Relaxed structures: Ga4SeS3

One point defect at a time was put into Ga4SeS3: Ga vacancy (site 4 of 4); Ga interstitial. The perfect cell has 32 atoms. Its lattice was held, and the atoms relaxed.

A neutral Ga vacancy (site 4 of 4) in Ga4SeS3 (Pm), 32-atom cell, spin-polarized, relaxed in PBEsol (VASP):
31
Lattice="-5.3118 7.3491 -0.0305 -5.3118 -7.3491 -0.0305 -5.2397 0 9.3081" pbc="T T T"
Ga -4.844 -3.724 1.211
Ga -4.918 0 1.239
Ga -4.844 3.724 1.211
Se -3.348 -1.835 1.484
Se -8.965 -1.607 1.46
Se -8.965 1.607 1.46
Se -3.348 1.835 1.484
S -11.289 0 3.111
S -6.083 -3.631 3.174
S -6.132 0 3.216
S -6.083 3.631 3.174
Ga -7.572 -1.848 3.371
Ga -7.572 1.848 3.371
Ga -7.319 -5.572 3.524
Ga -7.319 5.572 3.524
Ga -8.485 -1.833 5.689
Ga -8.485 1.833 5.689
Ga -8.205 -5.372 5.826
Ga -8.205 5.372 5.826
S -4.169 0 6.131
S -9.78 -3.689 6.186
S -9.827 0 6.235
S -9.78 3.689 6.186
Ga -5.976 0 7.337
S -7.113 -1.856 7.69
S -7.113 1.856 7.69
S -12.42 -1.877 7.84
S -12.42 1.877 7.84
Ga -10.957 -3.662 8.213
Ga -11.052 0 8.243
Ga -10.957 3.662 8.213

A neutral Ga interstitial in Ga4SeS3 (Pm), 32-atom cell, spin-polarized, relaxed in PBEsol (VASP):
33
Lattice="-5.3118 7.3491 -0.0305 -5.3118 -7.3491 -0.0305 -5.2397 0 9.3081" pbc="T T T"
Ga -10.247 -0.058 1.083
Ga -4.935 0.058 1.114
Ga -4.859 3.675 1.056
Ga -5.739 -3.675 1.331
Se -8.598 -1.834 1.326
Se -3.286 1.834 1.356
Se -3.685 -1.936 1.646
Se -8.997 1.936 1.615
S -6.095 3.675 3.012
S -11.377 -0.037 3.101
S -6.065 0.037 3.132
Ga -7.535 -5.596 3.523
Ga -7.535 -1.753 3.523
Ga -7.436 1.847 3.509
Ga -7.436 5.502 3.509
S -6.238 -3.675 3.614
Ga -8.402 -5.581 5.742
Ga -8.402 -1.768 5.742
S -9.723 -3.675 5.795
Ga -8.216 1.842 5.827
Ga -8.216 5.507 5.827
S -4.383 -0.079 6.236
S -9.695 0.079 6.205
S -9.584 3.675 6.166
S -12.346 1.845 7.626
S -12.221 -1.9 7.703
S -7.034 -1.845 7.657
S -6.909 1.9 7.733
Ga -10.688 -3.675 7.967
Ga -10.911 3.675 8.047
Ga -10.991 -0.007 8.119
Ga -5.679 0.007 8.149
Ga -8.397 -3.675 9.08
